Relaxed structures: PbSnTe2

The amount of Sb in PbSnTe2 was varied, by putting it in place of one Pb atom in cells of 28 and 16 atoms. In each cell the atoms and the lattice relaxed.

Sb substituting for Pb in PbSnTe2 (R-3m), 14.3% Sb, relaxed in PBE (VASP):
{"group": "R-3", "cell": {"a": 12.099, "c": 22.653}, "sites": [["Pb", "18f", 0.0471, 0.8098, 0.6669], ["Sb", "3a", 0, 0, 0], ["Sn", "3b", 0, 0, 0.5], ["Sn", "18f", 0.0474, 0.8089, 0.1668], ["Te", "6c", 0, 0, 0.247], ["Te", "18f", 0.0413, 0.8162, 0.9165], ["Te", "18f", 0.0496, 0.8101, 0.4194]]}

Sb substituting for Pb in PbSnTe2 (R-3m), 25% Sb, relaxed in PBE (VASP):
{"group": "R-3m", "cell": {"a": 9.134, "c": 22.406}, "sites": [["Pb", "9e", 0, 0.5, 0], ["Sb", "3a", 0, 0, 0], ["Sn", "3b", 0, 0, 0.5], ["Sn", "9d", 0, 0.5, 0.5], ["Te", "6c", 0, 0, 0.2473], ["Te", "18h", 0.0065, 0.5032, 0.751]]}
